Crystal record: Sc2TiO (P63/mmc)

This crystal was built from Sc2ZrO (P63/mmc) by replacing Zr by Ti.

Structure relaxed by PBEsol in our DFT code. Relaxed separately: the hybrid HSE06 (our DFT code) and r2SCAN (our DFT code).

Computing times, on virtual CPUs of a shared AMD EPYC server
Method | k-points | One run
PBEsol (our DFT code) | 14×14×3 | 24 s on 1 CPU
r2SCAN (our DFT code) | 14×14×3 | 47 s on 1 CPU
HSE06 (our DFT code) | 11×11×3 | 52 s on 6 CPUs
PBEsol+DMFT (w2dynamics) | 14×14×4 | not given
One run is the wall time to compute the 8-atom cell from scratch, at fixed geometry with those k-points, plus any analysis of its bands, orbitals and charges, which differs between methods. DMFT's k-points and times are for primitive cells, which can have fewer atoms, and one run covers its bands and all the iterations of its loop.

HSE06 tends to make a metal's bands too wide and its moments too large, so a GGA is often nearer to measurement. The density of states is a broadened average over interpolated bands, and can be 20% or more from the value at the Fermi level itself.

Property | Method and value
Formation energy (eV/atom) | PBEsol gives −1.492, HSE06 gives −1.483, r2SCAN gives −1.559
Volume per atom (Å³) | PBEsol gives 15.48, HSE06 gives 15.87, r2SCAN gives 15.94
Bulk modulus (GPa) | PBEsol gives 113
Density of states at E_F (states/eV per atom) | PBEsol gives 0.85, HSE06 gives 0.57, r2SCAN gives 0.80
Shear modulus (GPa) | PBEsol gives 68
Debye temperature from elasticity (K) | PBEsol gives 540
Highest phonon at Γ (cm⁻¹) | PBEsol gives 400, HSE06 gives 379

It has no band gap in PBEsol, and the states at the Fermi level are mainly Sc d and Ti d. It has none in HSE06 either. The machine-learned potential SevenNet-0 has no result, as it relaxes the crystal to another structure. Dynamical mean-field theory (PBEsol+DMFT in w2dynamics; U = 4.6 eV and J = 0.57 eV on Ti d; a static U of 8 eV on O p) describes the paramagnet at 600 K. Such results depend on U and J, and some true Mott insulators stay metals. The paramagnet is a Fermi liquid. It has a mass enhancement of 1.1 and no large unscreened d moment.

At 0 K, PBEsol finds an imaginary vibration in a supercell of 400 atoms, which may only come from too few k-points, though PBEsol in the program VASP finds no imaginary vibration at the zone centre.

The crystal is hexagonal, P63/mmc (No. 194), with a = 3.092 Å, c = 14.960 Å. Its sites are O 2a (0, 0, 0); Sc 4f (2/3, 1/3, 0.0880); Ti 2c (1/3, 2/3, 1/4).